Relaxed structures: PTeAsSe2

Sheets with different numbers of (100) layers were taken from layered PTeAsSe2, stacked as in the bulk. Indices refer to the conventional cell of the ordered crystal (Cm). Each sheet stands free in vacuum, and its atoms and in-plane lattice relaxed.

A sheet of PTeAsSe2 (Cm), 1 layer, relaxed in PBE+D3(BJ) (GPAW):
10
Lattice="9.5419 0 0 0 3.7451 0 0 0 18.7259" pbc="T T F"
Se 6.816 0 6.583
P 5.665 1.873 7.665
Se 0.501 1.873 7.856
Te 3.401 0 8.773
As 8.512 0 8.821
Se 6.675 1.873 9.741
P 1.762 1.873 10.001
As 4.667 0 11.09
Te 0.245 0 11.237
Se 3.295 1.873 12.137

A sheet of PTeAsSe2 (Cm), 2 layers, relaxed in PBE+D3(BJ) (GPAW):
20
Lattice="9.387 0 0 0 3.7478 0 0 0 25.3497" pbc="T T F"
Se 6.698 0 6.525
P 5.545 1.874 7.604
Se 0.561 1.874 7.83
Te 3.424 0 8.816
As 8.391 0 8.77
Se 6.567 1.874 9.694
P 1.766 1.874 9.988
Te 0.222 0 11.202
As 4.686 0 11.165
Se 3.271 1.874 12.164
Se 7.307 1.874 13.145
P 6.1 0 14.224
Se 1.201 0 14.52
As 8.988 1.874 15.402
Te 4.06 1.874 15.476
Se 7.167 0 16.294
P 2.376 0 16.68
As 5.29 1.874 17.83
Te 0.822 1.874 17.858
Se 3.919 0 18.86
